Relaxed structures: SrCaCu2As2

One point defect at a time was put into SrCaCu2As2: Cu vacancy; Cu-on-As antisite. The perfect cell has 24 atoms. Its lattice was held, and the atoms relaxed.

SrCaCu2As2 (P-3m1), relaxed in r2SCAN+D3(BJ)-ATM:
{"group": "P-3m1", "cell": {"a": 4.187, "c": 8.171}, "sites": [["As", "2d", "1/3", "2/3", 0.7385], ["Ca", "1b", 0, 0, 0.5], ["Cu", "2d", "1/3", "2/3", 0.2661], ["Sr", "1a", 0, 0, 0]]}

A neutral Cu vacancy in SrCaCu2As2 (P-3m1), 24-atom cell, relaxed in r2SCAN:
{"group": "P3m1", "cell": {"a": 8.405, "c": 8.248}, "sites": [["As", "1a", 0, 0, 0.74], ["As", "1c", "2/3", "1/3", 0.2627], ["As", "3d", 0.1675, 0.3351, 0.2622], ["As", "3d", 0.5007, 0.0014, 0.7386], ["Ca", "1b", "1/3", "2/3", 0.4965], ["Ca", "3d", 0.3242, 0.1621, 0.4934], ["Cu", "1c", "2/3", "1/3", 0.7323], ["Cu", "3d", 0.0029, 0.5015, 0.266], ["Cu", "3d", 0.167, 0.3339, 0.734], ["Sr", "1b", "1/3", "2/3", 0.0026], ["Sr", "3d", 0.3286, 0.1643, 0.0059]]}

A neutral Cu vacancy in SrCaCu2As2 (P-3m1), 24-atom cell, relaxed in PBEsol:
{"group": "P3m1", "cell": {"a": 8.336, "c": 8.147}, "sites": [["As", "1a", 0, 0, 0.7369], ["As", "1b", "1/3", "2/3", 0.2596], ["As", "3d", 0.0001, 0.5, 0.7376], ["As", "3d", 0.332, 0.166, 0.2617], ["Ca", "1c", "2/3", "1/3", 0.5035], ["Ca", "3d", 0.171, 0.3421, 0.506], ["Cu", "1a", 0, 0, 0.2685], ["Cu", "3d", 0.3362, 0.1681, 0.7336], ["Cu", "3d", 0.5002, 0.0004, 0.2666], ["Sr", "1c", "2/3", "1/3", 0.9972], ["Sr", "3d", 0.1688, 0.3377, 0.9944]]}

A neutral Cu vacancy in SrCaCu2As2 (P-3m1), 24-atom cell, relaxed in r2SCAN+D3(BJ)-ATM:
{"group": "P3m1", "cell": {"a": 8.374, "c": 8.171}, "sites": [["As", "1a", 0, 0, 0.2631], ["As", "1b", "1/3", "2/3", 0.7399], ["As", "3d", 0.3319, 0.166, 0.7383], ["As", "3d", 0.5006, 0.0011, 0.2625], ["Ca", "1c", "2/3", "1/3", 0.4969], ["Ca", "3d", 0.1713, 0.3427, 0.4937], ["Cu", "1a", 0, 0, 0.7316], ["Cu", "3d", 0.3362, 0.1681, 0.2665], ["Cu", "3d", 0.5003, 0.0006, 0.7335], ["Sr", "1c", "2/3", "1/3", 0.0024], ["Sr", "3d", 0.1691, 0.3381, 0.0057]]}

A neutral Cu-on-As antisite in SrCaCu2As2 (P-3m1), 24-atom cell, relaxed in r2SCAN:
{"group": "P3m1", "cell": {"a": 8.405, "c": 8.248}, "sites": [["As", "1c", "2/3", "1/3", 0.2598], ["As", "3d", 0.1662, 0.3325, 0.2627], ["As", "3d", 0.5005, 0.001, 0.7386], ["Ca", "1b", "1/3", "2/3", 0.4966], ["Ca", "3d", 0.3346, 0.1673, 0.5013], ["Cu", "1a", 0, 0, 0.2711], ["Cu", "1a", 0, 0, 0.7329], ["Cu", "1c", "2/3", "1/3", 0.7357], ["Cu", "3d", 0.168, 0.336, 0.7343], ["Cu", "3d", 0.5002, 0.0003, 0.2653], ["Sr", "1b", "1/3", "2/3", 0.0021], ["Sr", "3d", 0.3318, 0.1659, 0.9984]]}

A neutral Cu-on-As antisite in SrCaCu2As2 (P-3m1), 24-atom cell, relaxed in PBEsol:
{"group": "P3m1", "cell": {"a": 8.336, "c": 8.147}, "sites": [["As", "1a", 0, 0, 0.7406], ["As", "3d", 0.0009, 0.5004, 0.7372], ["As", "3d", 0.3317, 0.1659, 0.2616], ["Ca", "1c", "2/3", "1/3", 0.5037], ["Ca", "3d", 0.166, 0.332, 0.4993], ["Cu", "1a", 0, 0, 0.2641], ["Cu", "1b", "1/3", "2/3", 0.2684], ["Cu", "1b", "1/3", "2/3", 0.7271], ["Cu", "3d", 0.3332, 0.1666, 0.7343], ["Cu", "3d", 0.5022, 0.0043, 0.2662], ["Sr", "1c", "2/3", "1/3", 0.9975], ["Sr", "3d", 0.1677, 0.3355, 0.001]]}

A neutral Cu-on-As antisite in SrCaCu2As2 (P-3m1), 24-atom cell, relaxed in r2SCAN+D3(BJ)-ATM:
{"group": "P3m1", "cell": {"a": 8.374, "c": 8.171}, "sites": [["As", "1a", 0, 0, 0.2599], ["As", "3d", 0.001, 0.5005, 0.2633], ["As", "3d", 0.3326, 0.1663, 0.7387], ["Ca", "1c", "2/3", "1/3", 0.4967], ["Ca", "3d", 0.166, 0.332, 0.5023], ["Cu", "1a", 0, 0, 0.7353], ["Cu", "1b", "1/3", "2/3", 0.2707], ["Cu", "1b", "1/3", "2/3", 0.7323], ["Cu", "3d", 0.3327, 0.1664, 0.2656], ["Cu", "3d", 0.5013, 0.0027, 0.7336], ["Sr", "1c", "2/3", "1/3", 0.0026], ["Sr", "3d", 0.1675, 0.3349, 0.9974]]}
